Relaxed structures: PrNiGe2

Films of PrNiGe2 with (001) faces were cut to different thicknesses. Each has the bulk's composition, and bare surfaces. The in-plane lattice was held at the bulk's, and all atoms relaxed.

PrNiGe2 (Cmcm), spin-polarized, relaxed in PBEsol (VASP):
{"group": "Cmcm", "cell": {"a": 4.163, "b": 16.51, "c": 4.164}, "sites": [["Ge", "4c", 0, 0.2502, 0.75], ["Ge", "4c", 0, 0.4578, 0.25], ["Ni", "4c", 0, 0.3189, 0.25], ["Pr", "4c", 0, 0.1077, 0.25]]}

The (001) surface of PrNiGe2 (Cmcm), 4.2 Å film, spin-polarized, relaxed in PBEsol (VASP):
8
Lattice="8.5133 -0.0011 0 -1.0174 4.0369 0 0 0 15.0863" pbc="T T F"
Ge 3.972 1.001 6.38
Ge 0.125 2.178 6.508
Pr 5.761 3.599 6.563
Ni 2.38 2.746 6.655
Ni 5.116 1.289 8.431
Pr 1.735 0.437 8.523
Ge 7.371 1.858 8.579
Ge 3.524 3.035 8.707
